Computed properties of Fe6AlSi (R-3m)

The starting structure is that of Fe3Si (Fm-3m), with half of the Si replaced by Al in one ordered arrangement.

Structure relaxed by r2SCAN in the program VASP. Relaxed separately: PBEsol (VASP) and the machine-learned potential PET-OMat-S.

Computing times, on virtual CPUs of a shared Intel Xeon server
Method | k-points | One run
r2SCAN (VASP) | 12×12×12 | not given
r2SCAN (GPAW) | 12×12×12 | 24 min on 8 CPUs
PBEsol (VASP) | 12×12×12 | not given
r2SCAN+rVV10 (VASP) | 12×12×12 | not given
PET-OMat-S | n/a | under 1 s on 1 CPU
One run is the wall time to compute the 8-atom cell from scratch, at fixed geometry with those k-points, plus any analysis of its bands, orbitals and charges, which differs between methods.

r2SCAN tends to overstate a metal's moments. The density of states is a broadened average over interpolated bands, and can be 20% or more from the value at the Fermi level itself. Bulk Fe6AlSi was computed with parallel spins. At its relaxed geometry under PBEsol, one antiparallel start ends about 25 meV per magnetic atom higher, and no other order was tried. That test may not hold for r2SCAN, which finds much larger moments.

The crystal is trigonal (R-3m). Its primitive cell in POSCAR format:
Fe6AlSi
1.0
-4.0397 0 0
2.0199 -3.4985 0
2.0199 1.1662 6.5492
Al Si Fe
1 1 6
Direct
0 0 0
0 0.5 0.5
0.254 0.127 0.381
0.7552 0.3776 0.1328
0.4986 0.7493 0.2479
0.2448 0.6224 0.8672
0.746 0.873 0.619
0.5014 0.2507 0.7521

Property | r2SCAN | PBEsol | PET-OMat-S
Formation energy (eV/atom) | −0.178 | −0.298 | −0.252
Spin moment per atom (μB) | 1.74 | 1.31 | n/a
Volume per atom (Å³) | 11.57 | 10.93 | 11.26
Bulk modulus (GPa) | n/a | n/a | 166
Density of states at E_F (states/eV per atom) | 0.85 | 0.92 | n/a

It has no band gap in r2SCAN, and the states at the Fermi level are mainly Fe d.

At 0 K, PET-OMat-S finds no imaginary vibration in a supercell of 64 atoms.